Crystal record: Ba2Pd3Ga (Pmm2)

This crystal was derived from Sr2Au3Ga (Pmm2) by replacing Sr by Ba, then replacing Au by Pd.

The DFT code relaxed the cell in r2SCAN, with the DFT code's soft PAW datasets, plane waves to 500 eV, Gaussian smearing of 0.1 eV. A copy was also relaxed with the hybrid HSE06, PBEsol and the machine-learned potential MACE-MPA-0.

Computing times, on virtual CPUs of a shared AMD EPYC server
Method | k-points | One run
r2SCAN | 8×8×5 | 2 min on 1 CPU
PBEsol | 8×8×5 | 73 s on 1 CPU
r2SCAN+SOC | 8×8×5 | 2.7 min on 2 CPUs
HSE06 | 7×7×4 | 95 s on 4 CPUs
MACE-MPA-0 | n/a | under 1 s on 1 CPU
One run is the wall time to compute the 6-atom cell from scratch, at fixed geometry with those k-points, plus any analysis of its bands, orbitals and charges, which differs between methods.

HSE06 tends to make a metal's bands too wide and its moments too large, so a GGA is often nearer to measurement. The density of states is a broadened average over interpolated bands, and can be 20% or more from the value at the Fermi level itself.

The crystal is orthorhombic (Pmm2). Its primitive cell in fractional coordinates:
a, b, c = 4.553, 4.397, 7.913 Å; α, β, γ = 90°, 90°, 90°
Ga 0.5 0.5 0.8185
Ba 0 0 0.0057
Ba 0 0.5 0.4699
Pd 0.5 0 0.3317
Pd 0.5 0 0.6708
Pd 0.5 0.5 0.1291

Formation energy (eV/atom): r2SCAN gives −0.619, HSE06 gives −0.693, PBEsol gives −0.533, MACE-MPA-0 gives −0.579
Volume per atom (Å³): r2SCAN gives 26.40, HSE06 gives 26.72, PBEsol gives 25.32, MACE-MPA-0 gives 27.27
Bulk modulus (GPa): HSE06 gives 49, PBEsol gives 57, MACE-MPA-0 gives 46
Density of states at E_F (states/eV per atom): r2SCAN gives 0.44, HSE06 gives 0.35, PBEsol gives 0.47
Shear modulus (GPa): HSE06 gives 16, PBEsol gives 19, MACE-MPA-0 gives 16
Debye temperature from elasticity (K): HSE06 gives 171, PBEsol gives 184, MACE-MPA-0 gives 172
Highest phonon at Γ (cm⁻¹): r2SCAN gives 206, HSE06 gives 200, PBEsol gives 211, MACE-MPA-0 gives 181

It has no band gap in r2SCAN. It has none in HSE06 either.

At 0 K, r2SCAN finds no imaginary vibration at the zone centre.